Relaxed structures: Hg3Zn2S5

Biaxial strain was applied to Hg3Zn2S5 in the (11-20) plane. Positive strain is tensile. Indices refer to the conventional cell of the ordered crystal (R3m). On the cubic axes of the simpler crystal in which Zn and Hg aren't told apart, (11-20) is of the type {110}. The atoms and the rest of the lattice relaxed, so that the only stress is the imposed one.

Hg3Zn2S5 (R3m), relaxed in HSE06 (VASP):
{"group": "R3m", "cell": {"a": 4.035, "c": 50.052}, "sites": [["Hg", "3a", 0, 0, 0.2049], ["Hg", "3a", 0, 0, 0.3968], ["Hg", "3a", 0, 0, 0.8008], ["S", "3a", 0, 0, 0.0436], ["S", "3a", 0, 0, 0.2557], ["S", "3a", 0, 0, 0.4473], ["S", "3a", 0, 0, 0.6498], ["S", "3a", 0, 0, 0.8513], ["Zn", "3a", 0, 0, 0.6029], ["Zn", "3a", 0, 0, 0.9969]]}

Hg3Zn2S5 (R3m), relaxed in optPBE-vdW (VASP):
{"group": "R3m", "cell": {"a": 4.079, "c": 50.97}, "sites": [["Hg", "3a", 0, 0, 0.1989], ["Hg", "3a", 0, 0, 0.6033], ["Hg", "3a", 0, 0, 0.7943], ["S", "3a", 0, 0, 0.1487], ["S", "3a", 0, 0, 0.3504], ["S", "3a", 0, 0, 0.5531], ["S", "3a", 0, 0, 0.7437], ["S", "3a", 0, 0, 0.9573], ["Zn", "3a", 0, 0, 0.0034], ["Zn", "3a", 0, 0, 0.3968]]}

Hg3Zn2S5 (R3m), -1% biaxial strain in the (11-20) plane, relaxed in HSE06 (VASP):
{"group": "Cm", "cell": {"a": 6.919, "b": 4.075, "c": 16.675, "beta": 97.95}, "sites": [["Hg", "2a", 0.0984, 0.5, 0.8102], ["Hg", "2a", 0.1966, 0, 0.5982], ["Hg", "2a", 0.2933, 0.5, 0.3855], ["S", "2a", 0.0538, 0.5, 0.6577], ["S", "2a", 0.1506, 0, 0.4455], ["S", "2a", 0.2473, 0.5, 0.2323], ["S", "2a", 0.3518, 0, 0.0502], ["S", "2a", 0.4556, 0.5, 0.869], ["Zn", "2a", 0.0035, 0, 0.0098], ["Zn", "2a", 0.399, 0, 0.1916]]}

Hg3Zn2S5 (R3m), -1% biaxial strain in the (11-20) plane, relaxed in PBEsol (VASP):
{"group": "Cm", "cell": {"a": 6.846, "b": 4.035, "c": 16.566, "beta": 97.92}, "sites": [["Hg", "2a", 0.0983, 0.5, 0.8106], ["Hg", "2a", 0.1964, 0, 0.5975], ["Hg", "2a", 0.2923, 0.5, 0.3839], ["S", "2a", 0.0543, 0.5, 0.6586], ["S", "2a", 0.1504, 0, 0.4455], ["S", "2a", 0.2474, 0.5, 0.2309], ["S", "2a", 0.3519, 0, 0.0503], ["S", "2a", 0.4562, 0.5, 0.8708], ["Zn", "2a", 0.0036, 0, 0.0107], ["Zn", "2a", 0.3991, 0, 0.1912]]}

Hg3Zn2S5 (R3m), -1% biaxial strain in the (11-20) plane, relaxed in r2SCAN (VASP):
{"group": "Cm", "cell": {"a": 6.884, "b": 4.057, "c": 16.724, "beta": 97.89}, "sites": [["Hg", "2a", 0.0972, 0.5, 0.8106], ["Hg", "2a", 0.1974, 0, 0.5971], ["Hg", "2a", 0.2937, 0.5, 0.3832], ["S", "2a", 0.0557, 0.5, 0.6591], ["S", "2a", 0.152, 0, 0.4456], ["S", "2a", 0.2463, 0.5, 0.2307], ["S", "2a", 0.3512, 0, 0.0507], ["S", "2a", 0.456, 0.5, 0.8717], ["Zn", "2a", 0.0029, 0, 0.0108], ["Zn", "2a", 0.3976, 0, 0.1905]]}

Hg3Zn2S5 (R3m), -1% biaxial strain in the (11-20) plane, relaxed in optPBE-vdW (VASP):
{"group": "Cm", "cell": {"a": 6.994, "b": 4.122, "c": 16.981, "beta": 97.89}, "sites": [["Hg", "2a", 0.0976, 0.5, 0.8106], ["Hg", "2a", 0.1958, 0, 0.5973], ["Hg", "2a", 0.2924, 0.5, 0.3834], ["S", "2a", 0.054, 0.5, 0.659], ["S", "2a", 0.1507, 0, 0.4456], ["S", "2a", 0.2474, 0.5, 0.2306], ["S", "2a", 0.3524, 0, 0.0507], ["S", "2a", 0.456, 0.5, 0.8716], ["Zn", "2a", 0.0043, 0, 0.0106], ["Zn", "2a", 0.3993, 0, 0.1906]]}

Hg3Zn2S5 (R3m), +1% biaxial strain in the (11-20) plane, relaxed in HSE06 (VASP):
{"group": "Cm", "cell": {"a": 7.059, "b": 3.999, "c": 17.012, "beta": 97.95}, "sites": [["Hg", "2a", 0.2031, 0, 0.6151], ["Hg", "2a", 0.2983, 0.5, 0.4027], ["Hg", "2a", 0.3934, 0, 0.1908], ["S", "2a", 0.0437, 0, 0.1305], ["S", "2a", 0.1512, 0.5, 0.9489], ["S", "2a", 0.2577, 0, 0.7665], ["S", "2a", 0.3527, 0.5, 0.5536], ["S", "2a", 0.4482, 0, 0.3417], ["Zn", "2a", 0.1043, 0.5, 0.8091], ["Zn", "2a", 0.4975, 0.5, 0.9913]]}

Hg3Zn2S5 (R3m), +1% biaxial strain in the (11-20) plane, relaxed in PBEsol (VASP):
{"group": "Cm", "cell": {"a": 6.984, "b": 3.952, "c": 16.901, "beta": 97.92}, "sites": [["Hg", "2a", 0.2035, 0, 0.6168], ["Hg", "2a", 0.2988, 0.5, 0.4035], ["Hg", "2a", 0.3928, 0, 0.1906], ["S", "2a", 0.0428, 0, 0.1286], ["S", "2a", 0.1511, 0.5, 0.9487], ["S", "2a", 0.2586, 0, 0.7678], ["S", "2a", 0.3529, 0.5, 0.5536], ["S", "2a", 0.4483, 0, 0.3406], ["Zn", "2a", 0.1044, 0.5, 0.8096], ["Zn", "2a", 0.4968, 0.5, 0.9903]]}

Hg3Zn2S5 (R3m), +1% biaxial strain in the (11-20) plane, relaxed in r2SCAN (VASP):
{"group": "Cm", "cell": {"a": 7.023, "b": 3.975, "c": 17.062, "beta": 97.89}, "sites": [["Hg", "2a", 0.2042, 0, 0.6175], ["Hg", "2a", 0.299, 0.5, 0.4038], ["Hg", "2a", 0.392, 0, 0.1906], ["S", "2a", 0.0421, 0, 0.1276], ["S", "2a", 0.1509, 0.5, 0.9482], ["S", "2a", 0.2585, 0, 0.7681], ["S", "2a", 0.3534, 0.5, 0.5536], ["S", "2a", 0.4484, 0, 0.3402], ["Zn", "2a", 0.1044, 0.5, 0.8101], ["Zn", "2a", 0.497, 0.5, 0.9902]]}

Hg3Zn2S5 (R3m), +1% biaxial strain in the (11-20) plane, relaxed in optPBE-vdW (VASP):
{"group": "Cm", "cell": {"a": 7.135, "b": 4.038, "c": 17.324, "beta": 97.89}, "sites": [["Hg", "2a", 0.2036, 0, 0.6173], ["Hg", "2a", 0.2982, 0.5, 0.4036], ["Hg", "2a", 0.3918, 0, 0.1905], ["S", "2a", 0.0418, 0, 0.1277], ["S", "2a", 0.1514, 0.5, 0.9483], ["S", "2a", 0.2594, 0, 0.7683], ["S", "2a", 0.3529, 0.5, 0.5536], ["S", "2a", 0.4475, 0, 0.3402], ["Zn", "2a", 0.1057, 0.5, 0.8101], ["Zn", "2a", 0.4977, 0.5, 0.9904]]}

Hg3Zn2S5 (R3m), +2% biaxial strain in the (11-20) plane, relaxed in HSE06 (VASP):
{"group": "Cm", "cell": {"a": 7.129, "b": 3.963, "c": 17.18, "beta": 97.95}, "sites": [["Hg", "2a", 0.2009, 0, 0.6152], ["Hg", "2a", 0.2958, 0.5, 0.403], ["Hg", "2a", 0.3907, 0, 0.1913], ["S", "2a", 0.0442, 0, 0.1304], ["S", "2a", 0.1524, 0.5, 0.9485], ["S", "2a", 0.2596, 0, 0.7659], ["S", "2a", 0.3536, 0.5, 0.5532], ["S", "2a", 0.4487, 0, 0.3414], ["Zn", "2a", 0.1059, 0.5, 0.8093], ["Zn", "2a", 0.4983, 0.5, 0.9918]]}

Hg3Zn2S5 (R3m), +2% biaxial strain in the (11-20) plane, relaxed in PBEsol (VASP):
{"group": "Cm", "cell": {"a": 7.054, "b": 3.914, "c": 17.068, "beta": 97.92}, "sites": [["Hg", "2a", 0.2012, 0, 0.6169], ["Hg", "2a", 0.2965, 0.5, 0.4038], ["Hg", "2a", 0.3897, 0, 0.1911], ["S", "2a", 0.0431, 0, 0.1284], ["S", "2a", 0.1525, 0.5, 0.9482], ["S", "2a", 0.2606, 0, 0.7672], ["S", "2a", 0.354, 0.5, 0.5532], ["S", "2a", 0.4492, 0, 0.3403], ["Zn", "2a", 0.1058, 0.5, 0.8099], ["Zn", "2a", 0.4975, 0.5, 0.9908]]}

Hg3Zn2S5 (R3m), +2% biaxial strain in the (11-20) plane, relaxed in r2SCAN (VASP):
{"group": "Cm", "cell": {"a": 7.093, "b": 3.937, "c": 17.231, "beta": 97.89}, "sites": [["Hg", "2a", 0.2027, 0, 0.6178], ["Hg", "2a", 0.2971, 0.5, 0.4043], ["Hg", "2a", 0.3883, 0, 0.1911], ["S", "2a", 0.042, 0, 0.1273], ["S", "2a", 0.1514, 0.5, 0.9478], ["S", "2a", 0.2608, 0, 0.7676], ["S", "2a", 0.3552, 0.5, 0.5533], ["S", "2a", 0.4497, 0, 0.3399], ["Zn", "2a", 0.1062, 0.5, 0.8103], ["Zn", "2a", 0.4966, 0.5, 0.9906]]}

Hg3Zn2S5 (R3m), +2% biaxial strain in the (11-20) plane, relaxed in optPBE-vdW (VASP):
{"group": "Cm", "cell": {"a": 7.206, "b": 4.0, "c": 17.496, "beta": 97.89}, "sites": [["Hg", "2a", 0.2017, 0, 0.6176], ["Hg", "2a", 0.2961, 0.5, 0.404], ["Hg", "2a", 0.3886, 0, 0.1909], ["S", "2a", 0.042, 0, 0.1274], ["S", "2a", 0.1526, 0.5, 0.948], ["S", "2a", 0.2609, 0, 0.7678], ["S", "2a", 0.354, 0.5, 0.5532], ["S", "2a", 0.4485, 0, 0.3399], ["Zn", "2a", 0.1069, 0.5, 0.8105], ["Zn", "2a", 0.4986, 0.5, 0.9907]]}

Hg3Zn2S5 (R3m), +2% biaxial strain in the (11-20) plane, other dimensions held, relaxed in HSE06 (VASP):
{"group": "Cm", "cell": {"a": 7.129, "b": 4.035, "c": 17.18, "beta": 97.95}, "sites": [["Hg", "2a", 0.2025, 0, 0.6144], ["Hg", "2a", 0.2982, 0.5, 0.4024], ["Hg", "2a", 0.3938, 0, 0.1909], ["S", "2a", 0.0442, 0, 0.1311], ["S", "2a", 0.1511, 0.5, 0.9489], ["S", "2a", 0.2571, 0, 0.766], ["S", "2a", 0.3523, 0.5, 0.5535], ["S", "2a", 0.4481, 0, 0.3419], ["Zn", "2a", 0.1044, 0.5, 0.8092], ["Zn", "2a", 0.4982, 0.5, 0.9918]]}

Hg3Zn2S5 (R3m), +2% biaxial strain in the (11-20) plane, other dimensions held, relaxed in PBEsol (VASP):
{"group": "Cm", "cell": {"a": 7.054, "b": 3.993, "c": 17.068, "beta": 97.92}, "sites": [["Hg", "2a", 0.2032, 0, 0.616], ["Hg", "2a", 0.2988, 0.5, 0.4031], ["Hg", "2a", 0.3936, 0, 0.1906], ["S", "2a", 0.0434, 0, 0.1292], ["S", "2a", 0.1508, 0.5, 0.9487], ["S", "2a", 0.2577, 0, 0.7673], ["S", "2a", 0.3526, 0.5, 0.5535], ["S", "2a", 0.4482, 0, 0.3409], ["Zn", "2a", 0.1043, 0.5, 0.8097], ["Zn", "2a", 0.4973, 0.5, 0.991]]}

Hg3Zn2S5 (R3m), +2% biaxial strain in the (11-20) plane, other dimensions held, relaxed in r2SCAN (VASP):
{"group": "Cm", "cell": {"a": 7.093, "b": 4.015, "c": 17.231, "beta": 97.89}, "sites": [["Hg", "2a", 0.2037, 0, 0.6169], ["Hg", "2a", 0.2987, 0.5, 0.4036], ["Hg", "2a", 0.3926, 0, 0.1906], ["S", "2a", 0.0425, 0, 0.128], ["S", "2a", 0.1506, 0.5, 0.9482], ["S", "2a", 0.2584, 0, 0.7678], ["S", "2a", 0.3529, 0.5, 0.5536], ["S", "2a", 0.448, 0, 0.3405], ["Zn", "2a", 0.1053, 0.5, 0.8102], ["Zn", "2a", 0.4972, 0.5, 0.9907]]}

Hg3Zn2S5 (R3m), +2% biaxial strain in the (11-20) plane, other dimensions held, relaxed in optPBE-vdW (VASP):
{"group": "Cm", "cell": {"a": 7.206, "b": 4.079, "c": 17.496, "beta": 97.89}, "sites": [["Hg", "2a", 0.2033, 0, 0.6167], ["Hg", "2a", 0.2982, 0.5, 0.4033], ["Hg", "2a", 0.3929, 0, 0.1904], ["S", "2a", 0.0426, 0, 0.1281], ["S", "2a", 0.1511, 0.5, 0.9484], ["S", "2a", 0.2584, 0, 0.7679], ["S", "2a", 0.3524, 0.5, 0.5536], ["S", "2a", 0.4474, 0, 0.3404], ["Zn", "2a", 0.1055, 0.5, 0.8103], ["Zn", "2a", 0.4982, 0.5, 0.9909]]}
